Crystal record: AuCu4MgZn3 (Fmm2)

This crystal was built from AuCu4Zn4 (I4/mmm) by replacing 25% of the Zn by Mg in an ordered pattern.

How was it computed?
r2SCAN: meta-GGA DFT (our DFT code), gave the structure
HSE06: hybrid DFT (our DFT code), relaxed for itself
SevenNet-l3i5: machine-learned potential, relaxed for itself

Computing times, on virtual CPUs of a shared AMD EPYC server
Method | k-points | One run
r2SCAN (our DFT code) | 9×9×9 | 3.4 min on 1 CPU
r2SCAN (VASP) | 9×9×9 | not given
HSE06 (our DFT code) | 9×9×9 | 57 s on 16 CPUs
SevenNet-l3i5 | n/a | under 1 s on 1 CPU
One run is the wall time to compute the 9-atom cell from scratch, at fixed geometry with those k-points, plus any analysis of its bands, orbitals and charges, which differs between methods.

HSE06 tends to make a metal's bands too wide and its moments too large, so a GGA is often nearer to measurement. The density of states is a broadened average over interpolated bands, and can be 20% or more from the value at the Fermi level itself.

What does the calculation predict?
Method | Formation energy (eV/atom) | Volume per atom (Å³) | Bulk modulus (GPa) | Density of states within 0.4 eV of E_F (states/eV per atom)
r2SCAN | −0.110 | 13.58 | n/a | 0.27
HSE06 | −0.132 | 14.12 | n/a | 0.23
SevenNet-l3i5 | −0.137 | 14.05 | 104 | n/a

It has no band gap in r2SCAN. It has none in HSE06 either.

What is known of its stability?
At 0 K, SevenNet-l3i5 finds no imaginary vibration in a supercell of 72 atoms. Its r2SCAN energy of mixing from AuCu4Zn4 and AuCu4Mg4 in the I4/mmm structure is −9 meV/atom.

Where are the atoms?
The crystal is orthorhombic (Fmm2). Its primitive cell in extended XYZ format, in Å:
9
Lattice="-3.988 3.988 1.8955 3.988 -3.988 1.8955 4.042 4.042 -1.8955" pbc="T T T"
Cu -1.247 3.975 1.896
Cu 5.248 0.061 0
Cu 3.975 -1.247 1.896
Cu 0.061 5.248 0
Mg 2.681 2.681 0
Zn 1.358 1.358 1.896
Zn 1.402 -1.37 1.896
Zn -1.37 1.402 1.896
Au 0.018 0.018 0